Computed properties of Zr3Pt2S7Se3 (P3m1)

This crystal was modelled from Sn3Pt2S7Se3 (P3m1; itself made from SnS2 by substitution) by replacing Sn by Zr.

Method
VASP relaxed the cell in HSE06+D3, with PBE PAW potentials (S, Se, Zr_sv, Pt), a 450 eV cutoff, Gaussian smearing of 0.02 eV, 25% exact exchange screened at 0.2 1/Å, and energies, forces and stresses corrected to twice the k-points along each axis by r2SCAN's change. That geometry also served for the hybrid r2SCAN0 (VASP). A copy was also relaxed with r2SCAN+D3(BJ) (VASP).

Computing times, on virtual CPUs of a shared Intel Xeon server
Method | k-points | One run
HSE06+D3 (VASP) | 4×4×1 | 14 min on 16 CPUs
r2SCAN+D3(BJ) (VASP) | 7×7×1 | 6.6 min on 1 CPU
r2SCAN0 (VASP) | 4×4×1 | 7.6 min on 16 CPUs
One run is the wall time to compute the 15-atom cell from scratch, at fixed geometry with those k-points, plus any analysis of its bands, orbitals and charges, which differs between methods. Semilocal runs correct the energies, forces and stresses of HSE06+D3 (VASP) for a coarse k-mesh, and a single run's time leaves them out.

Spin-orbit coupling is left out of the properties listed below, though the crystal holds Pt. The formation energy's elemental references include the S8 molecule. HSE06+D3 (VASP): In tests on layered crystals, this functional mostly had a layer's own lattice within 1%, but put the layers 2 to 3% too far apart. r2SCAN0 is a global hybrid on r2SCAN. r2SCAN0 typically makes a semiconductor's gap 0.7 eV too wide. The HSE06+D3 k-mesh is coarse, which can put its gap about 0.05 eV off.

Properties
Method | Band gap (eV) | Formation energy (eV/atom) | Volume per atom (Å³)
HSE06+D3 | 0.52 | n/a | 22.05
r2SCAN+D3(BJ) | 0.21 | −1.243 | 21.78
r2SCAN0 | 1.53 | n/a | n/a

In HSE06+D3 the valence edge is mainly Se p; the conduction edge is mainly Zr d.

Structure
Trigonal, P3m1 (No. 156), with a = 3.636 Å, c = 28.885 Å
S 1b (1/3, 2/3, 0.0437), 1c (2/3, 1/3, 0.3663), 1b (1/3, 2/3, 0.4462), 1c (2/3, 1/3, 0.5482), 1b (1/3, 2/3, 0.6485), 1c (2/3, 1/3, 0.7508), 1c (2/3, 1/3, 0.9433)
Se 1c (2/3, 1/3, 0.1525), 1b (1/3, 2/3, 0.2650), 1b (1/3, 2/3, 0.8367)
Zr 1a (0, 0, 0.9936), 1a (0, 0, 0.2088), 1a (0, 0, 0.5984)
Pt 1a (0, 0, 0.4063), 1a (0, 0, 0.7916)